Relaxed structures: CdZnTe2

Superlattices of CdZnTe2 and HgZnTe2 were built with (0001) interfaces. Each has n planes of Cd and then n of Hg, and n was varied. Each stands free: its atoms and lattice relaxed, so the two kinds of layer share one in-plane lattice. The two pure crystals are given unstrained, in the same structure.

CdHgZn2Te4 (P3m1), 2 + 2 superlattice, relaxed in PBEsol (Quantum ESPRESSO):
{"group": "P3m1", "cell": {"a": 4.431, "c": 29.312}, "sites": [["Cd", "1b", "1/3", "2/3", 0.5015], ["Cd", "1b", "1/3", "2/3", 0.7513], ["Hg", "1b", "1/3", "2/3", 0.0018], ["Hg", "1b", "1/3", "2/3", 0.252], ["Te", "1b", "1/3", "2/3", 0.0972], ["Te", "1b", "1/3", "2/3", 0.3474], ["Te", "1b", "1/3", "2/3", 0.5971], ["Te", "1b", "1/3", "2/3", 0.8469], ["Te", "1c", "2/3", "1/3", 0.2142], ["Te", "1c", "2/3", "1/3", 0.4645], ["Te", "1c", "2/3", "1/3", 0.7144], ["Te", "1c", "2/3", "1/3", 0.964], ["Zn", "1c", "2/3", "1/3", 0.1242], ["Zn", "1c", "2/3", "1/3", 0.3745], ["Zn", "1c", "2/3", "1/3", 0.6246], ["Zn", "1c", "2/3", "1/3", 0.8741]]}
